Ru2CoMo (P3m1)

Ru2CoMo was derived from Ru2CoPt (P3m1; itself made from Ru by substitution) by replacing Pt by Mo.

Method
VASP relaxed the cell in PBE, with PBE PAW potentials (Co, Mo_sv, Ru_pv), a 450 eV cutoff, Gaussian smearing of 0.1 eV. A copy was also relaxed with the machine-learned potential SevenNet-l3i5.

Computing times, on virtual CPUs of a shared server
Method | k-points | One run
PBE (VASP) | 15×15×4 | not given
r2SCAN (GPAW) | 15×15×4 | 5.4 min on 8 CPUs
SevenNet-l3i5 | n/a | under 1 s on 1 CPU
One run is the wall time to compute the 4-atom cell from scratch, at fixed geometry with those k-points, plus any analysis of its bands, orbitals and charges, which differs between methods.

The plasma energy is the unscreened one, from the bands' slopes on the Fermi surface, which was sampled on a fine grid of its own, and not on the k-mesh. It is not the plasmon's energy, which is shifted by transitions between bands. Among metals that have been measured, Drude fits to optical data mostly come within 10% of such values for simple and noble metals. They are up to about 40% lower for transition metals and their compounds, and lower still for strongly correlated ones. The mean over directions is a root mean square. Bulk Ru2CoMo was computed with parallel spins. At its relaxed geometry under PBE, the lower of two antiparallel starts ends within 15 meV per magnetic atom, so the true order is left open.

Structure
The crystal is trigonal (P3m1). Its primitive cell in fractional coordinates:
a, b, c = 2.712, 2.712, 8.496 Å; α, β, γ = 90°, 90°, 120°
Co 0.3333 0.6667 0.1303
Ru 0.6667 0.3333 0.3666
Ru 0.3333 0.6667 0.6186
Mo 0.6667 0.3333 0.8845

Properties
Property | PBE | SevenNet-l3i5
Formation energy (eV/atom) | 0.120 | 0.088
Spin moment per atom (μB) | 0.06 | n/a
Volume per atom (Å³) | 13.53 | 13.67
Drude plasma energy (mean over directions), in eV | 5.89 | n/a

It has no band gap in PBE, and the states at the Fermi level are mainly Ru d and Co d. r2SCAN in the program GPAW disagrees on the spin moment per atom, giving 0.36 μB.

Stability
At 0 K, SevenNet-l3i5 finds it unstable, with imaginary vibration in a supercell of 64 atoms (down to 100i cm⁻¹). In PBE it is unstable against its elements.